Relaxed structures: SrLuCuSe3

In SrLuCuSe3, one Cu atom in 6 was replaced by Zn or Cd. All runs used one cell of 36 atoms, in which the atoms and the lattice relaxed.

SrLuCuSe3 (Cmcm), relaxed in r2SCAN:
{"group": "Cmcm", "cell": {"a": 4.044, "b": 13.522, "c": 10.431}, "sites": [["Cu", "4c", 0, 0.4713, 0.75], ["Lu", "4a", 0, 0, 0], ["Se", "4c", 0, 0.077, 0.75], ["Se", "8f", 0, 0.3633, 0.563], ["Sr", "4c", 0, 0.2486, 0.25]]}

SrLuCuSe3 (Cmcm), relaxed in PBEsol:
{"group": "Cmcm", "cell": {"a": 3.994, "b": 13.322, "c": 10.297}, "sites": [["Cu", "4c", 0, 0.471, 0.75], ["Lu", "4a", 0, 0, 0], ["Se", "4c", 0, 0.0777, 0.75], ["Se", "8f", 0, 0.3611, 0.5621], ["Sr", "4c", 0, 0.2481, 0.25]]}

Zn substituting for Cu in SrLuCuSe3 (Cmcm), 1 in 6, relaxed in r2SCAN:
{"group": "Amm2", "cell": {"a": 10.453, "b": 12.133, "c": 13.563}, "sites": [["Cu", "2b", 0.5, 0, 0.8056], ["Cu", "4d", 0, 0.1655, 0.3624], ["Cu", "4e", 0.5, 0.1678, 0.3054], ["Lu", "4c", 0.2498, 0, 0.3342], ["Lu", "8f", 0.2556, 0.1707, 0.8322], ["Se", "2a", 0, 0, 0.2565], ["Se", "2b", 0.5, 0, 0.4096], ["Se", "4c", 0.1843, 0, 0.9683], ["Se", "4c", 0.3133, 0, 0.6981], ["Se", "4d", 0, 0.1667, 0.7567], ["Se", "4e", 0.5, 0.1662, 0.912], ["Se", "8f", 0.1864, 0.1671, 0.4702], ["Se", "8f", 0.314, 0.166, 0.196], ["Sr", "2a", 0, 0, 0.5758], ["Sr", "2b", 0.5, 0, 0.0893], ["Sr", "4d", 0, 0.1681, 0.0823], ["Sr", "4e", 0.5, 0.1654, 0.5862], ["Zn", "2a", 0, 0, 0.8588]]}

Zn substituting for Cu in SrLuCuSe3 (Cmcm), 1 in 6, relaxed in PBEsol:
{"group": "Amm2", "cell": {"a": 10.316, "b": 11.98, "c": 13.369}, "sites": [["Cu", "2b", 0.5, 0, 0.8053], ["Cu", "4d", 0, 0.1656, 0.3627], ["Cu", "4e", 0.5, 0.1678, 0.305], ["Lu", "4c", 0.2498, 0, 0.3342], ["Lu", "8f", 0.2553, 0.1707, 0.8322], ["Se", "2a", 0, 0, 0.2557], ["Se", "2b", 0.5, 0, 0.4103], ["Se", "4c", 0.1861, 0, 0.9707], ["Se", "4c", 0.3123, 0, 0.6961], ["Se", "4d", 0, 0.1675, 0.7558], ["Se", "4e", 0.5, 0.1663, 0.9126], ["Se", "8f", 0.1874, 0.167, 0.4723], ["Se", "8f", 0.3131, 0.1659, 0.194], ["Sr", "2a", 0, 0, 0.576], ["Sr", "2b", 0.5, 0, 0.0892], ["Sr", "4d", 0, 0.1679, 0.0816], ["Sr", "4e", 0.5, 0.1654, 0.5866], ["Zn", "2a", 0, 0, 0.8595]]}

Zn substituting for Cu in SrLuCuSe3 (Cmcm), 1 in 6, relaxed in HSE06:
{"group": "Amm2", "cell": {"a": 10.491, "b": 12.184, "c": 13.573}, "sites": [["Cu", "2b", 0.5, 0, 0.8067], ["Cu", "4d", 0, 0.1657, 0.3611], ["Cu", "4e", 0.5, 0.1673, 0.3064], ["Lu", "4c", 0.2498, 0, 0.3342], ["Lu", "8f", 0.2554, 0.1706, 0.8324], ["Se", "2a", 0, 0, 0.2548], ["Se", "2b", 0.5, 0, 0.4114], ["Se", "4c", 0.1836, 0, 0.9681], ["Se", "4c", 0.3131, 0, 0.698], ["Se", "4d", 0, 0.1661, 0.7551], ["Se", "4e", 0.5, 0.1664, 0.9136], ["Se", "8f", 0.1865, 0.1671, 0.4702], ["Se", "8f", 0.3137, 0.166, 0.1959], ["Sr", "2a", 0, 0, 0.5745], ["Sr", "2b", 0.5, 0, 0.0905], ["Sr", "4d", 0, 0.1683, 0.0813], ["Sr", "4e", 0.5, 0.1654, 0.5873], ["Zn", "2a", 0, 0, 0.8576]]}

Cd substituting for Cu in SrLuCuSe3 (Cmcm), 1 in 6, relaxed in r2SCAN:
{"group": "Amm2", "cell": {"a": 10.469, "b": 12.191, "c": 13.613}, "sites": [["Cd", "2a", 0, 0, 0.8549], ["Cu", "2b", 0.5, 0, 0.8068], ["Cu", "4d", 0, 0.1619, 0.3631], ["Cu", "4e", 0.5, 0.1666, 0.3063], ["Lu", "4c", 0.2501, 0, 0.334], ["Lu", "8f", 0.2567, 0.1727, 0.8324], ["Se", "2a", 0, 0, 0.2555], ["Se", "2b", 0.5, 0, 0.4107], ["Se", "4c", 0.1948, 0, 0.9728], ["Se", "4c", 0.313, 0, 0.7], ["Se", "4d", 0, 0.1772, 0.7516], ["Se", "4e", 0.5, 0.1673, 0.9119], ["Se", "8f", 0.1863, 0.1667, 0.4699], ["Se", "8f", 0.3153, 0.1655, 0.1968], ["Sr", "2a", 0, 0, 0.5759], ["Sr", "2b", 0.5, 0, 0.0883], ["Sr", "4d", 0, 0.1659, 0.079], ["Sr", "4e", 0.5, 0.1654, 0.587]]}

Cd substituting for Cu in SrLuCuSe3 (Cmcm), 1 in 6, relaxed in PBEsol:
{"group": "Amm2", "cell": {"a": 10.327, "b": 12.037, "c": 13.415}, "sites": [["Cd", "2a", 0, 0, 0.8556], ["Cu", "2b", 0.5, 0, 0.8066], ["Cu", "4d", 0, 0.1619, 0.3637], ["Cu", "4e", 0.5, 0.167, 0.306], ["Lu", "4c", 0.25, 0, 0.3341], ["Lu", "8f", 0.2562, 0.1726, 0.8322], ["Se", "2a", 0, 0, 0.2548], ["Se", "2b", 0.5, 0, 0.4112], ["Se", "4c", 0.1966, 0, 0.9749], ["Se", "4c", 0.312, 0, 0.6978], ["Se", "4d", 0, 0.1781, 0.7509], ["Se", "4e", 0.5, 0.1671, 0.9126], ["Se", "8f", 0.1873, 0.1666, 0.4722], ["Se", "8f", 0.3143, 0.1654, 0.1947], ["Sr", "2a", 0, 0, 0.5765], ["Sr", "2b", 0.5, 0, 0.0888], ["Sr", "4d", 0, 0.1656, 0.0779], ["Sr", "4e", 0.5, 0.1654, 0.5874]]}

Cd substituting for Cu in SrLuCuSe3 (Cmcm), 1 in 6, relaxed in HSE06:
{"group": "Amm2", "cell": {"a": 10.507, "b": 12.24, "c": 13.622}, "sites": [["Cd", "2a", 0, 0, 0.8543], ["Cu", "2b", 0.5, 0, 0.8079], ["Cu", "4d", 0, 0.1625, 0.3618], ["Cu", "4e", 0.5, 0.1662, 0.3074], ["Lu", "4c", 0.2502, 0, 0.334], ["Lu", "8f", 0.2566, 0.1724, 0.8325], ["Se", "2a", 0, 0, 0.2539], ["Se", "2b", 0.5, 0, 0.4125], ["Se", "4c", 0.1939, 0, 0.9724], ["Se", "4c", 0.3127, 0, 0.6998], ["Se", "4d", 0, 0.1759, 0.7503], ["Se", "4e", 0.5, 0.1672, 0.9135], ["Se", "8f", 0.1865, 0.1668, 0.4699], ["Se", "8f", 0.315, 0.1655, 0.1967], ["Sr", "2a", 0, 0, 0.5744], ["Sr", "2b", 0.5, 0, 0.0898], ["Sr", "4d", 0, 0.1662, 0.0784], ["Sr", "4e", 0.5, 0.1654, 0.5881]]}
